Crystal record: In7P6Sb (Cm)

The starting structure is that of InP (F-43m), with 1/7 of the P replaced by Sb in one ordered arrangement.

r2SCAN: meta-GGA DFT (VASP), gave the structure
G0W0@HSE06: many-body GW (VASP), at the r2SCAN geometry

Computing times, on virtual CPUs of a shared AMD EPYC server
Method | k-points | One run
r2SCAN (VASP) | 6×6×2 | not given
r2SCAN (GPAW) | 6×6×2 | 37 min on 8 CPUs
PBE0 (VASP) | 3×3×1 | not given
HSE06 (VASP) | 3×3×1 | not given
G0W0@HSE06 (VASP) | 3×3×1 | not given
evGW0@r2SCAN (VASP) | 3×3×1 | not given
One run is the wall time to compute the 14-atom cell from scratch, at fixed geometry with those k-points, plus any analysis of its bands, orbitals and charges, which differs between methods.

The G0W0@HSE06 gap is rough, as its basis and k-mesh aren't fully converged. Spin-orbit coupling is left out of the properties listed below, though the crystal holds Sb. The formation energy's elemental references include orthorhombic P.

The crystal is monoclinic (Cm). Its primitive cell in extended XYZ format, in Å:
14
Lattice="7.0261 -2.1204 0.0052 7.0261 2.1204 0.0052 -1.2681 0 12.6464" pbc="T T T"
P 8.916 0 5.843
P 5.096 0 4.218
P 1.232 0 2.323
P 6.451 0 11.233
P 2.572 0 9.347
P 12.792 0 7.722
In -1.057 0 12.611
In 8.924 0 10.633
In 5.123 0 9.028
In 1.257 0 7.15
In 11.473 0 5.522
In 7.599 0 3.631
In 3.765 0 2.049
Sb 11.516 0 0.446

Band gap (eV): r2SCAN gives 0.46, G0W0@HSE06 gives 0.94
Formation energy (eV/atom): r2SCAN gives −0.332
Volume per atom (Å³): r2SCAN gives 26.92
Harmonic-mean electron mass (m_e): r2SCAN gives 0.056

In r2SCAN the gap is direct; the valence edge is mainly Sb p and P p; the conduction edge is mainly In s and P s. The self-consistent evGW0@r2SCAN in the program VASP gives a band gap of 0.83 eV. PBE0 typically makes a semiconductor's gap 0.5 eV too wide. The hybrid PBE0 in the program VASP disagrees on the band gap, giving 1.47 eV. PBEsol in the program VASP disagrees on the band gap, giving 0.04 eV.

The measured band gap is 1.052 eV at 10 K (quoted by Talwar et al., 2023; on samples of about this composition whose sites are disordered), while G0W0@HSE06 gives 0.94 eV.

At 0 K, the machine-learned potential PET-OMAD-S finds no imaginary vibration in a supercell of 56 atoms.